Relaxed structures: Hf5Co2Pt

In Hf5Co2Pt, one Pt atom in 4 was replaced by Pd, Ag or Au. All runs used one cell of 32 atoms, in which the atoms and the lattice relaxed.

Hf5Co2Pt (Fmmm), relaxed in HSE06 (doubtful: it relaxed to a cell whose proportions differ from the given one's by over 8%):
{"group": "Fmmm", "cell": {"a": 9.152, "b": 9.273, "c": 13.776}, "sites": [["Co", "8g", 0.138, 0, 0.5], ["Co", "8h", 0, 0.1333, 0], ["Hf", "8e", 0.25, 0.25, 0], ["Hf", "16m", 0, 0.1738, 0.3569], ["Hf", "16n", 0.1739, 0, 0.1437], ["Pt", "8f", 0.25, 0.25, 0.25]]}

Pd substituting for Pt in Hf5Co2Pt (Fmmm), 1 in 4, relaxed in r2SCAN:
{"group": "C222", "cell": {"a": 9.768, "b": 13.008, "c": 9.047}, "sites": [["Co", "4k", 0.25, 0.25, 0.1123], ["Co", "4k", 0.25, 0.25, 0.3925], ["Co", "8l", 0.1229, 0.2506, 0.7477], ["Hf", "4g", 0, 0.2502, 0], ["Hf", "4h", 0, 0.2502, 0.5], ["Hf", "8l", 0.0883, 0.1067, 0.2497], ["Hf", "8l", 0.0904, 0.3929, 0.2479], ["Hf", "8l", 0.2478, 0.105, 0.5839], ["Hf", "8l", 0.2495, 0.1066, 0.9175], ["Pd", "2c", 0, 0.5, 0.5], ["Pt", "2a", 0, 0, 0], ["Pt", "2b", 0, 0.5, 0], ["Pt", "2d", 0, 0, 0.5]]}

Pd substituting for Pt in Hf5Co2Pt (Fmmm), 1 in 4, relaxed in PBEsol:
{"group": "C222", "cell": {"a": 9.723, "b": 12.863, "c": 8.994}, "sites": [["Co", "4k", 0.25, 0.25, 0.1133], ["Co", "4k", 0.25, 0.25, 0.392], ["Co", "8l", 0.1231, 0.2505, 0.7481], ["Hf", "4g", 0, 0.2504, 0], ["Hf", "4h", 0, 0.2503, 0.5], ["Hf", "8l", 0.0885, 0.1067, 0.2498], ["Hf", "8l", 0.0903, 0.3931, 0.2484], ["Hf", "8l", 0.2482, 0.1045, 0.5843], ["Hf", "8l", 0.2494, 0.1062, 0.9174], ["Pd", "2c", 0, 0.5, 0.5], ["Pt", "2a", 0, 0, 0], ["Pt", "2b", 0, 0.5, 0], ["Pt", "2d", 0, 0, 0.5]]}

Pd substituting for Pt in Hf5Co2Pt (Fmmm), 1 in 4, relaxed in HSE06:
{"group": "C222", "cell": {"a": 9.823, "b": 13.197, "c": 8.93}, "sites": [["Co", "4k", 0.25, 0.25, 0.1102], ["Co", "4k", 0.25, 0.25, 0.3965], ["Co", "8l", 0.1231, 0.2505, 0.7458], ["Hf", "4g", 0, 0.2504, 0], ["Hf", "4h", 0, 0.2503, 0.5], ["Hf", "8l", 0.088, 0.1064, 0.2497], ["Hf", "8l", 0.0915, 0.3933, 0.2477], ["Hf", "8l", 0.2471, 0.1061, 0.5823], ["Hf", "8l", 0.2492, 0.1082, 0.9196], ["Pd", "2c", 0, 0.5, 0.5], ["Pt", "2a", 0, 0, 0], ["Pt", "2b", 0, 0.5, 0], ["Pt", "2d", 0, 0, 0.5]]}

Ag substituting for Pt in Hf5Co2Pt (Fmmm), 1 in 4, relaxed in r2SCAN:
{"group": "C222", "cell": {"a": 10.076, "b": 11.436, "c": 10.048}, "sites": [["Ag", "2b", 0, 0.5, 0], ["Co", "4k", 0.25, 0.25, 0.6203], ["Co", "4k", 0.25, 0.25, 0.8818], ["Co", "8l", 0.1173, 0.2641, 0.2488], ["Hf", "4g", 0, 0.2582, 0], ["Hf", "4h", 0, 0.2643, 0.5], ["Hf", "8l", 0.0831, 0.1181, 0.748], ["Hf", "8l", 0.1057, 0.398, 0.7455], ["Hf", "8l", 0.2324, 0.111, 0.0945], ["Hf", "8l", 0.2336, 0.1115, 0.4074], ["Pt", "2a", 0, 0, 0], ["Pt", "2c", 0, 0.5, 0.5], ["Pt", "2d", 0, 0, 0.5]]}

Ag substituting for Pt in Hf5Co2Pt (Fmmm), 1 in 4, relaxed in PBEsol:
{"group": "C222", "cell": {"a": 9.959, "b": 11.479, "c": 9.906}, "sites": [["Ag", "2b", 0, 0.5, 0], ["Co", "4k", 0.25, 0.25, 0.6213], ["Co", "4k", 0.25, 0.25, 0.8813], ["Co", "8l", 0.1173, 0.2641, 0.2487], ["Hf", "4g", 0, 0.2603, 0], ["Hf", "4h", 0, 0.2662, 0.5], ["Hf", "8l", 0.0818, 0.1173, 0.7479], ["Hf", "8l", 0.1062, 0.3996, 0.7456], ["Hf", "8l", 0.2316, 0.1102, 0.0935], ["Hf", "8l", 0.2324, 0.1109, 0.4084], ["Pt", "2a", 0, 0, 0], ["Pt", "2c", 0, 0.5, 0.5], ["Pt", "2d", 0, 0, 0.5]]}

Ag substituting for Pt in Hf5Co2Pt (Fmmm), 1 in 4, relaxed in HSE06:
{"group": "C222", "cell": {"a": 10.185, "b": 11.27, "c": 10.166}, "sites": [["Ag", "2b", 0, 0.5, 0], ["Co", "4k", 0.25, 0.25, 0.6212], ["Co", "4k", 0.25, 0.25, 0.881], ["Co", "8l", 0.1189, 0.2626, 0.249], ["Hf", "4g", 0, 0.2556, 0], ["Hf", "4h", 0, 0.2636, 0.5], ["Hf", "8l", 0.085, 0.1194, 0.7477], ["Hf", "8l", 0.1059, 0.3962, 0.7457], ["Hf", "8l", 0.2327, 0.1122, 0.0958], ["Hf", "8l", 0.2335, 0.1124, 0.406], ["Pt", "2a", 0, 0, 0], ["Pt", "2c", 0, 0.5, 0.5], ["Pt", "2d", 0, 0, 0.5]]}

Au substituting for Pt in Hf5Co2Pt (Fmmm), 1 in 4, relaxed in r2SCAN:
{"group": "C222", "cell": {"a": 9.756, "b": 13.056, "c": 9.067}, "sites": [["Au", "2c", 0, 0.5, 0.5], ["Co", "4k", 0.25, 0.25, 0.1107], ["Co", "4k", 0.25, 0.25, 0.3915], ["Co", "8l", 0.123, 0.2508, 0.749], ["Hf", "4g", 0, 0.2492, 0], ["Hf", "4h", 0, 0.2516, 0.5], ["Hf", "8l", 0.0875, 0.1068, 0.2502], ["Hf", "8l", 0.091, 0.3919, 0.245], ["Hf", "8l", 0.2457, 0.1059, 0.5841], ["Hf", "8l", 0.2494, 0.106, 0.9172], ["Pt", "2a", 0, 0, 0], ["Pt", "2b", 0, 0.5, 0], ["Pt", "2d", 0, 0, 0.5]]}

Au substituting for Pt in Hf5Co2Pt (Fmmm), 1 in 4, relaxed in PBEsol:
{"group": "C222", "cell": {"a": 9.717, "b": 12.871, "c": 9.034}, "sites": [["Au", "2c", 0, 0.5, 0.5], ["Co", "4k", 0.25, 0.25, 0.1115], ["Co", "4k", 0.25, 0.25, 0.39], ["Co", "8l", 0.1228, 0.2509, 0.7492], ["Hf", "4g", 0, 0.2496, 0], ["Hf", "4h", 0, 0.2523, 0.5], ["Hf", "8l", 0.0876, 0.1069, 0.2502], ["Hf", "8l", 0.0917, 0.3923, 0.2449], ["Hf", "8l", 0.2453, 0.1055, 0.5845], ["Hf", "8l", 0.2491, 0.1057, 0.9165], ["Pt", "2a", 0, 0, 0], ["Pt", "2b", 0, 0.5, 0], ["Pt", "2d", 0, 0, 0.5]]}

Au substituting for Pt in Hf5Co2Pt (Fmmm), 1 in 4, relaxed in HSE06 (doubtful: it relaxed to a cell whose proportions differ from the given one's by over 8%):
{"group": "C222", "cell": {"a": 9.388, "b": 13.691, "c": 9.12}, "sites": [["Au", "2c", 0, 0.5, 0.5], ["Co", "4k", 0.25, 0.25, 0.1111], ["Co", "4k", 0.25, 0.25, 0.3926], ["Co", "8l", 0.1179, 0.25, 0.7475], ["Hf", "4g", 0, 0.2491, 0], ["Hf", "4h", 0, 0.251, 0.5], ["Hf", "8l", 0.079, 0.1073, 0.2502], ["Hf", "8l", 0.08, 0.3912, 0.2457], ["Hf", "8l", 0.2457, 0.1066, 0.579], ["Hf", "8l", 0.2497, 0.1067, 0.9226], ["Pt", "2a", 0, 0, 0], ["Pt", "2b", 0, 0.5, 0], ["Pt", "2d", 0, 0, 0.5]]}
